Orthorhombic Sc2Ru2Al from first principles

Sc2Ru2Al was derived from Sc2Co2Al (Immm) by replacing Co by Ru.

How was it computed?
The geometry is from PBEsol (our DFT code, 420 eV cutoff) under symmetry constraints. Single-point runs followed with TASK (VASP). Values from the hybrid HSE06 (our DFT code) and the machine-learned potential MACE-MPA-0 follow a separate relaxation.

Computing times, on virtual CPUs of a shared Intel Xeon server
Method | k-points | One run
PBEsol (our DFT code) | 11×11×11 | 89 s on 1 CPU
TASK (VASP) | 11×11×11 | not given
r2SCAN (our DFT code) | 11×11×11 | 94 s on 1 CPU
HSE06 (our DFT code) | 9×9×9 | 91 s on 6 CPUs
MACE-MPA-0 | n/a | 1.1 s on 1 CPU
One run is the wall time to compute the 5-atom cell from scratch, at fixed geometry with those k-points, plus any analysis of its bands, orbitals and charges, which differs between methods.

HSE06 tends to make a metal's bands too wide and its moments too large, so a GGA is often nearer to measurement. TASK is a meta-GGA for band gaps, whose exchange depends strongly on the kinetic energy density, with LDA correlation. The density of states is a broadened average over interpolated bands, and can be 20% or more from the value at the Fermi level itself.

Where are the atoms?
The crystal is orthorhombic, Immm (No. 71), with a = 4.038 Å, b = 5.537 Å, c = 7.695 Å. Its sites are Al 2b (1/2, 0, 0); Sc 4i (0, 0, 0.293); Ru 4g (0, 0.275, 0).

What does the calculation predict?
Property | Method and value
Formation energy (eV/atom) | PBEsol gives −0.494, HSE06 gives −0.640, MACE-MPA-0 gives −0.539
Volume per atom (Å³) | PBEsol gives 17.20, HSE06 gives 17.49, MACE-MPA-0 gives 17.60
Bulk modulus (GPa) | PBEsol gives 134, HSE06 gives 133, MACE-MPA-0 gives 126
Density of states at E_F (states/eV per atom) | PBEsol gives 0.69, HSE06 gives 0.44, TASK gives 0.55
Shear modulus (GPa) | PBEsol gives 37, HSE06 gives 34, MACE-MPA-0 gives 34
Debye temperature from elasticity (K) | PBEsol gives 318, HSE06 gives 308, MACE-MPA-0 gives 307
Highest phonon at Γ (cm⁻¹) | PBEsol gives 373, HSE06 gives 362, MACE-MPA-0 gives 353

It has no band gap in PBEsol, and the states at the Fermi level are mainly Ru d and Sc d. It has none in HSE06 either.

What is known of its stability?
At 0 K, PBEsol finds no imaginary vibration at the zone centre.